Tetragonal TlNb4O5F from first principles

TlNb4O5F was modelled from KNb4O5F (P4/mmm) by replacing K by Tl.

r2SCAN: meta-GGA DFT (VASP), gave the structure
SevenNet-l3i5: machine-learned potential, relaxed for itself
WC: plane-wave DFT with the Wu-Cohen GGA (Quantum ESPRESSO), relaxed for itself
LDA: all-electron DFT (FLEUR), at the r2SCAN geometry

Computing times, on virtual CPUs of a shared Intel Xeon server
Method | k-points | One run
r2SCAN (VASP) | 8×8×4 | not given
r2SCAN (GPAW) | 8×8×4 | 4.6 min on 8 CPUs
WC (Quantum ESPRESSO) | 8×8×4 | not given
LDA (FLEUR) | 8×8×4 | not given
SCAN (VASP) | 8×8×4 | not given
SevenNet-l3i5 | n/a | under 1 s on 1 CPU
One run is the wall time to compute the 11-atom cell from scratch, at fixed geometry with those k-points, plus any analysis of its bands, orbitals and charges, which differs between methods.

The density of states is a broadened average over interpolated bands, and can be 20% or more from the value at the Fermi level itself. The k-mesh alone can make changes of about 3% in the density of states, so its trend here is hardly resolved.

Formation energy (eV/atom): r2SCAN gives −2.380, SevenNet-l3i5 gives −2.072, WC gives −2.191
Volume per atom (Å³): r2SCAN gives 13.43, SevenNet-l3i5 gives 14.01, WC gives 13.26
Bulk modulus (GPa): SevenNet-l3i5 gives 118
Density of states within 0.4 eV of E_F (states/eV per atom): r2SCAN gives 0.20, WC gives 0.25, LDA gives 0.25

It has no band gap in r2SCAN, and the states at the Fermi level are mainly Nb d.

At 0 K, SevenNet-l3i5 finds no imaginary vibration in a supercell of 44 atoms.

The crystal is tetragonal (P4/mmm). Its primitive cell in POSCAR format:
TlNb4O5F
1.0
4.1685 0 0
0 0 -4.1685
0 8.5047 0
O F Tl Nb
5 1 1 4
Direct
0 0.5 0.2462
0 0.5 0.7538
0.5 0 0.2462
0 0 0
0.5 0 0.7538
0.5 0.5 0.5
0 0 0.5
0.5 0.5 0.2363
0.5 0.5 0.7637
0.5 0 0
0 0.5 0